Relaxed structures: RuPdSi2

The amount of Zn in RuPdSi2 was varied, by putting it in place of one Ru atom in cells of 32 and 16 atoms. In each cell the atoms and the lattice relaxed.

Zn substituting for Ru in RuPdSi2 (Pmn21), 12.5% Zn, relaxed in PBE (GPAW):
32
Lattice="-6.3227 5.6577 0.0028 6.3227 5.6577 0.0028 0 -5.6609 -6.4295" pbc="T T T"
Si 0 -3.17 -6.073
Si -3.182 2.482 -6.047
Si 0 2.482 -5.992
Si 3.182 2.482 -6.047
Ru -1.593 4.228 -5.175
Ru 1.593 4.228 -5.175
Ru -1.573 -1.439 -5.142
Ru 1.573 -1.439 -5.142
Pd -1.591 1.389 -4.479
Pd 1.591 1.389 -4.479
Pd -4.8 1.389 -4.433
Pd 4.8 1.389 -4.433
Si 0 -0.417 -3.572
Si 0 5.163 -3.642
Si -3.139 5.287 -3.597
Si 3.139 5.287 -3.597
Si -4.63 3.238 -2.872
Si 4.63 3.238 -2.872
Si -1.549 3.165 -2.842
Si 1.549 3.165 -2.842
Zn 0 7.108 -2.03
Ru -3.116 1.432 -1.903
Ru 0 1.416 -1.917
Ru 3.116 1.432 -1.903
Pd -3.129 4.266 -1.279
Pd 0 4.324 -1.266
Pd 3.129 4.266 -1.279
Pd 0 9.829 -1.316
Si -4.773 6.035 -0.375
Si 4.773 6.035 -0.375
Si -1.619 6.053 -0.341
Si 1.619 6.053 -0.341

Zn substituting for Ru in RuPdSi2 (Pmn21), 25% Zn, relaxed in PBE (GPAW):
16
Lattice="6.3649 0 0 3.1825 -5.7008 -0.0065 -3.1825 -0.0074 -6.3871" pbc="T T T"
Si 0 -3.202 -6.043
Si 3.182 -3.221 -5.921
Ru -1.564 -1.462 -5.152
Ru 1.564 -1.462 -5.152
Pd 1.491 -4.314 -4.382
Pd 4.874 -4.314 -4.382
Si 3.182 -0.478 -3.656
Si 0 -0.382 -3.57
Si 1.682 -2.435 -2.85
Si 4.682 -2.435 -2.85
Zn 6.365 -4.238 -2
Ru 3.182 -4.262 -1.913
Pd 6.365 -1.485 -1.324
Pd 3.182 -1.343 -1.257
Si 4.736 -5.315 -0.348
Si 7.994 -5.315 -0.348
